Relaxed structures: Tl2BiSbS4

Shear strain was applied to Tl2BiSbS4 between [100] and [010]. The strain is the decrease of the right angle between them, in hundredths of a radian. Indices refer to the conventional cell of the ordered crystal (C2/m). On the hexagonal axes of the simpler crystal in which Sb and Bi aren't told apart, [010] is of the type <11-20>. Only the atoms relaxed in the strained cells.

Tl2BiSbS4 (C2/m), +1.5% shear strain between [100] and [010], relaxed in PBEsol (VASP):
{"group": "P-1", "cell": {"a": 4.036, "b": 6.991, "c": 7.56, "alpha": 98.83, "beta": 104.62, "gamma": 90.14}, "sites": [["Bi", "1a", 0, 0, 0], ["S", "2i", 0.1016, 0.3756, 0.2115], ["S", "2i", 0.3967, 0.1379, 0.7849], ["Sb", "1e", 0.5, 0.5, 0], ["Tl", "2i", 0.253, 0.75, 0.5053]]}

Tl2BiSbS4 (C2/m), +3% shear strain between [100] and [010], relaxed in PBEsol (VASP):
{"group": "P-1", "cell": {"a": 4.036, "b": 6.991, "c": 7.531, "alpha": 98.82, "beta": 103.82, "gamma": 90.27}, "sites": [["Bi", "1a", 0, 0, 0], ["S", "2i", 0.0974, 0.3757, 0.2114], ["S", "2i", 0.401, 0.1379, 0.785], ["Sb", "1e", 0.5, 0.5, 0], ["Tl", "2i", 0.2535, 0.7501, 0.5054]]}

Tl2BiSbS4 (C2/m), +4.5% shear strain between [100] and [010], relaxed in PBEsol (VASP):
{"group": "P-1", "cell": {"a": 4.036, "b": 6.991, "c": 7.503, "alpha": 98.82, "beta": 103.01, "gamma": 90.41}, "sites": [["Bi", "1a", 0, 0, 0], ["S", "2i", 0.0931, 0.3759, 0.2112], ["S", "2i", 0.4054, 0.1377, 0.7853], ["Sb", "1e", 0.5, 0.5, 0], ["Tl", "2i", 0.254, 0.7501, 0.5056]]}
